Relaxed structures: InGaZnO4

Biaxial strain was applied to InGaZnO4 in the (0001) plane. Positive strain is tensile. Indices refer to the conventional cell of the ordered crystal (R3m). The atoms and the rest of the lattice relaxed, so that the only stress is the imposed one.

InGaZnO4 (R3m), -1% biaxial strain in the (0001) plane, relaxed in PBEsol (VASP):
{"group": "R3m", "cell": {"a": 3.285, "c": 26.048}, "sites": [["Ga", "3a", 0, 0, 0.2129], ["In", "3a", 0, 0, 0.9969], ["O", "3a", 0, 0, 0.1368], ["O", "3a", 0, 0, 0.2885], ["O", "3a", 0, 0, 0.7051], ["O", "3a", 0, 0, 0.8792], ["Zn", "3a", 0, 0, 0.7807]]}
